Relaxed structures: GeSb4Te7

In GeSb4Te7, one Sb atom in 12 (site 2 of 2) was replaced by Ti, Sn or Pb. All runs used one cell of 36 atoms, in which the atoms and the lattice relaxed.

GeSb4Te7 (P-3m1), relaxed in rev-vdW-DF2 (VASP):
{"group": "P-3m1", "cell": {"a": 4.303, "c": 23.675}, "sites": [["Ge", "1b", 0, 0, 0.5], ["Sb", "2d", "1/3", "2/3", 0.6559], ["Sb", "2d", "1/3", "2/3", 0.9161], ["Te", "1a", 0, 0, 0], ["Te", "2c", 0, 0, 0.2713], ["Te", "2d", "1/3", "2/3", 0.1569], ["Te", "2d", "1/3", "2/3", 0.4288]]}

Ti substituting for Sb (site 2 of 2) in GeSb4Te7 (P-3m1), 1 in 12, spin-polarized, relaxed in rev-vdW-DF2 (VASP):
{"group": "P31m", "cell": {"a": 7.428, "c": 23.606}, "sites": [["Ge", "3c", 0, 0.6688, 0.4977], ["Sb", "1a", 0, 0, 0.0868], ["Sb", "2b", "1/3", "2/3", 0.0851], ["Sb", "2b", "1/3", "2/3", 0.3418], ["Sb", "3c", 0, 0.3331, 0.9167], ["Sb", "3c", 0, 0.3342, 0.6547], ["Te", "1a", 0, 0, 0.5679], ["Te", "1a", 0, 0, 0.8432], ["Te", "2b", "1/3", "2/3", 0.5681], ["Te", "2b", "1/3", "2/3", 0.8427], ["Te", "3c", 0, 0.3146, 0.4233], ["Te", "3c", 0, 0.335, 0.1586], ["Te", "3c", 0, 0.6668, 0.7276], ["Te", "3c", 0, 0.6672, 0.0003], ["Te", "3c", 0, 0.6956, 0.2792], ["Ti", "1a", 0, 0, 0.352]]}

Sn substituting for Sb (site 2 of 2) in GeSb4Te7 (P-3m1), 1 in 12, relaxed in rev-vdW-DF2 (VASP):
{"group": "P31m", "cell": {"a": 7.428, "c": 23.725}, "sites": [["Ge", "3c", 0, 0.6647, 0.5011], ["Sb", "1a", 0, 0, 0.9157], ["Sb", "2b", "1/3", "2/3", 0.6582], ["Sb", "2b", "1/3", "2/3", 0.9157], ["Sb", "3c", 0, 0.3317, 0.344], ["Sb", "3c", 0, 0.333, 0.0844], ["Sn", "1a", 0, 0, 0.6557], ["Te", "1a", 0, 0, 0.1577], ["Te", "1a", 0, 0, 0.4271], ["Te", "2b", "1/3", "2/3", 0.1576], ["Te", "2b", "1/3", "2/3", 0.4278], ["Te", "3c", 0, 0.3322, 0.8425], ["Te", "3c", 0, 0.3361, 0.5697], ["Te", "3c", 0, 0.6634, 0.7298], ["Te", "3c", 0, 0.6662, 0], ["Te", "3c", 0, 0.6665, 0.2703]]}

Pb substituting for Sb (site 2 of 2) in GeSb4Te7 (P-3m1), 1 in 12, relaxed in rev-vdW-DF2 (VASP):
{"group": "P31m", "cell": {"a": 7.439, "c": 23.781}, "sites": [["Ge", "3c", 0, 0.6667, 0.5001], ["Pb", "1a", 0, 0, 0.3439], ["Sb", "1a", 0, 0, 0.0825], ["Sb", "2b", "1/3", "2/3", 0.0834], ["Sb", "2b", "1/3", "2/3", 0.3414], ["Sb", "3c", 0, 0.3326, 0.6568], ["Sb", "3c", 0, 0.3329, 0.915], ["Te", "1a", 0, 0, 0.5742], ["Te", "1a", 0, 0, 0.8418], ["Te", "2b", "1/3", "2/3", 0.5737], ["Te", "2b", "1/3", "2/3", 0.8421], ["Te", "3c", 0, 0.3293, 0.1561], ["Te", "3c", 0, 0.3387, 0.4321], ["Te", "3c", 0, 0.652, 0.2692], ["Te", "3c", 0, 0.6651, 0.9991], ["Te", "3c", 0, 0.6665, 0.7302]]}
